Relaxed structures: Ga4AlPAs4

One point defect at a time was put into Ga4AlPAs4: Ga vacancy (site 3 of 4); As vacancy (site 1 of 4); As vacancy (site 3 of 4). The perfect cell has 30 atoms. Its lattice was held, and the atoms relaxed.

Ga4AlPAs4 (P1), relaxed in PBE (VASP):
30
Lattice="-6.041 3.4878 0.0015 -6.0393 -3.4848 0.0007 2.0101 1.1633 16.4352" pbc="T T T"
As -6.038 -1.16 0.768
As -2.011 -1.161 0.767
As -4.026 2.326 0.768
Ga -6.045 -1.162 3.25
Ga -2.018 -1.163 3.249
Ga -4.033 2.324 3.25
As -4.032 -2.325 4.092
As -6.046 1.162 4.093
As -2.019 1.161 4.092
Ga -4.028 -2.323 6.573
Ga -6.042 1.164 6.574
Ga -2.015 1.163 6.573
As -8.055 0.003 7.425
As -4.028 0.002 7.425
As -0.001 0.001 7.424
Al -8.054 0.003 9.904
Al -4.027 0.002 9.903
Al -0.001 0.001 9.902
As -6.041 -1.159 10.732
As -2.014 -1.16 10.732
As -4.028 2.327 10.732
Ga -6.04 -1.158 13.224
Ga -2.013 -1.159 13.223
Ga -4.027 2.328 13.224
P -4.027 -2.321 13.97
P -6.041 1.166 13.971
P -2.014 1.165 13.97
Ga -4.027 -2.321 16.356
Ga -6.041 1.166 16.356
Ga -2.015 1.165 16.356

A neutral Ga vacancy (site 3 of 4) in Ga4AlPAs4 (P1), 30-atom cell, spin-polarized, relaxed in PBE (VASP):
29
Lattice="-6.041 3.4878 0.0015 -6.0393 -3.4848 0.0007 2.0101 1.1633 16.4352" pbc="T T T"
As -6.033 -1.167 0.801
As -2.02 -1.166 0.799
As -4.03 2.335 0.8
Ga -5.978 -1.197 3.325
Ga -8.108 2.293 3.323
Ga -4.026 2.393 3.324
As -6.04 1.162 4.112
As -2.014 1.162 4.112
As -10.064 1.164 4.347
Ga -6.041 1.165 6.631
Ga -2.014 1.164 6.63
As -4.029 -0.211 7.331
As -8.24 0.111 7.329
As 0.182 0.108 7.33
Al -8.07 0.01 9.82
Al -4.031 -0.012 9.821
Al 0.006 0.007 9.818
As -6.05 -1.157 10.689
As -2.014 -1.158 10.693
As -4.033 2.321 10.69
Ga -6.046 -1.155 13.195
Ga -2.009 -1.156 13.199
Ga -4.028 2.322 13.195
P -4.031 -2.322 13.953
P -6.04 1.164 13.967
P -2.017 1.168 13.966
Ga -4.028 -2.321 16.364
Ga -6.042 1.165 16.373
Ga -2.016 1.164 16.373

A neutral As vacancy (site 1 of 4) in Ga4AlPAs4 (P1), 30-atom cell, spin-polarized, relaxed in PBE (VASP):
29
Lattice="-6.041 3.4878 0.0015 -6.0393 -3.4848 0.0007 2.0101 1.1633 16.4352" pbc="T T T"
As -8.055 2.315 0.738
As -4.037 2.33 0.737
As -6.035 -1.158 0.754
Ga -8.059 2.321 3.244
Ga -4.035 2.326 3.243
Ga -6.041 -1.16 3.268
As -10.062 1.157 4.12
As -6.046 1.174 4.119
As -2.027 1.156 4.107
Ga -4.026 -2.321 6.627
Ga -6.04 1.167 6.628
Ga -2.012 1.165 6.615
As -8.027 -0.011 7.503
As -4.048 -0.009 7.497
As -0.001 0.034 7.503
Al -7.825 -0.119 10.008
Al -4.249 -0.127 9.998
Al 0.009 0.267 10.009
As -2.009 -1.153 10.697
As -4.022 2.327 10.698
Ga -6.049 -1.166 13.042
Ga -8.056 2.326 13.178
Ga -4.029 2.324 13.177
P -4.042 -2.315 13.901
P -6.042 1.147 13.901
P -2.01 1.166 13.908
Ga -4.05 -2.308 16.31
Ga -6.042 1.139 16.31
Ga -2.002 1.172 16.315

A neutral As vacancy (site 3 of 4) in Ga4AlPAs4 (P1), 30-atom cell, spin-polarized, relaxed in PBE (VASP):
29
Lattice="-6.041 3.4878 0.0015 -6.0393 -3.4848 0.0007 2.0101 1.1633 16.4352" pbc="T T T"
As -6.012 -1.179 0.842
As -2.025 -1.167 0.849
As -4.03 2.339 0.8
Ga -4.084 2.507 3.32
Ga -5.689 -1.378 3.38
Ga -2.401 -1.322 3.391
As -6.1 1.12 4.003
As -1.987 1.182 4.003
Ga -6.034 1.181 6.45
Ga -2.009 1.191 6.452
Ga -4.022 -2.296 6.647
As -8.03 0.016 7.366
As -4.019 0.049 7.363
As -0.017 0.009 7.355
Al -8.066 0.023 9.873
Al -4.024 0 9.873
Al 0.009 0.017 9.867
As -6.048 -1.144 10.703
As -2.006 -1.147 10.716
As -4.028 2.328 10.705
Ga -2.003 -1.154 13.242
Ga -6.036 -1.149 13.225
Ga -4.024 2.33 13.227
P -4.029 -2.319 13.973
P -6.025 1.166 13.995
P -2.009 1.179 13.978
Ga -4.031 -2.316 16.386
Ga -2.01 1.138 16.388
Ga -6.036 1.175 16.416
